Computed properties of Cd2GaBiO6 (R3)

Cd2GaBiO6 was derived from Mg2GaBiO6 (R3) by replacing Mg by Cd.

Structure relaxed by PBEsol in the program VASP. Relaxed separately: the hybrid HSE06 (VASP), the machine-learned potential MACE-MPA-0 and r2SCAN (VASP).

Computing times, on virtual CPUs of a shared Intel Xeon server
Method | k-points | One run
PBEsol (VASP) | 6×6×6 | 2 min on 1 CPU
r2SCAN (VASP) | 6×6×6 | 2.5 min on 4 CPUs
TPSSh (VASP) | 3×3×3 | 2.1 min on 16 CPUs
HSE06 (VASP) | 3×3×3 | 2.2 min on 16 CPUs
MACE-MPA-0 | n/a | under 1 s on 1 CPU
One run is the wall time to compute the 10-atom cell from scratch, at fixed geometry with those k-points, plus any analysis of its bands, orbitals and charges, which differs between methods. Semilocal runs correct the energies, forces and stresses of TPSSh (VASP) and HSE06 (VASP) for a coarse k-mesh, and a single run's time leaves them out.

Spin-orbit coupling is left out of the properties listed below, though the crystal holds Bi. The HSE06 k-mesh is coarse, which can put its gap about 0.1 eV off.

Band gap (eV): PBEsol gives 0.00, HSE06 gives 1.48, r2SCAN gives 0.44
Formation energy (eV/atom): PBEsol gives −1.238, HSE06 gives −1.177, MACE-MPA-0 gives −1.301, r2SCAN gives −1.358
Volume per atom (Å³): PBEsol gives 12.30, HSE06 gives 12.20, MACE-MPA-0 gives 12.81, r2SCAN gives 12.30
Bulk modulus (GPa): PBEsol gives 145, MACE-MPA-0 gives 137, r2SCAN gives 154
Harmonic-mean electron mass (m_e): HSE06 gives 0.184
Harmonic-mean hole mass (m_e): HSE06 gives 2.23
Shear modulus (GPa): PBEsol gives 59, MACE-MPA-0 gives 50, r2SCAN gives 66
Debye temperature from elasticity (K): PBEsol gives 391, MACE-MPA-0 gives 362, r2SCAN gives 411

It has no band gap in PBEsol.

At 0 K, PBEsol finds no imaginary vibration at the zone centre.

The crystal is trigonal, R3 (No. 146, hexagonal axes), with a = 5.524 Å, c = 13.965 Å. Its sites are O 9b (0.2743, 0.3286, 0.0991), 9b (0.0275, 0.4038, 0.2607); Cd 3a (0, 0, 0.2300), 3a (0, 0, 0.7299); Ga 3a (0, 0, 0.4999); Bi 3a (0, 0, 0.0018). Cd has 6 O at 2.20 to 2.49 Å; Ga has 6 O at 1.97 to 2.06 Å; Bi has 6 O at 2.10 to 2.16 Å.